Computed properties of SrInAs (P3m1)

The starting structure is that of BaSi2 (P-3m1), with Ba replaced by Sr and Si replaced by equal parts of In and As in one ordered arrangement.

How was it computed?
The geometry is from PBEsol (GPAW, 550 eV cutoff) under symmetry constraints. Values from the machine-learned potential SevenNet-l3i5 follow a separate relaxation.

Computing times, on virtual CPUs of a shared server
Method | k-points | One run
PBEsol (GPAW) | 8×8×5 | 80 s on 2 CPUs
mBJ (VASP) | 8×8×5 | not given
PBE0 (VASP) | 4×4×3 | not given
SevenNet-l3i5 | n/a | under 1 s on 1 CPU
One run is the wall time to compute the 3-atom cell from scratch, at fixed geometry with those k-points, plus any analysis of its bands, orbitals and charges, which differs between methods.

What does the calculation predict?
Formation energy (eV/atom): PBEsol gives −0.692, SevenNet-l3i5 gives −0.637
Bulk modulus (GPa): PBEsol gives 40, SevenNet-l3i5 gives 30
Shear modulus (GPa): PBEsol gives 22, SevenNet-l3i5 gives 13

Local-orbital BLYP+D3 in the program SIESTA disagrees on the formation energy, giving −0.986 eV/atom.

What is known of its stability?
At 0 K, PBEsol finds no imaginary vibration at the zone centre.

Where are the atoms?
The crystal is trigonal (P3m1). Its primitive cell in POSCAR format:
SrInAs
1.0
4.2832 0 0
-2.1416 3.7093 0
0 0 5.4915
As Sr In
1 1 1
Direct
0.6667 0.3333 0.3664
0.3333 0.6667 0.0366
0 0 0.5969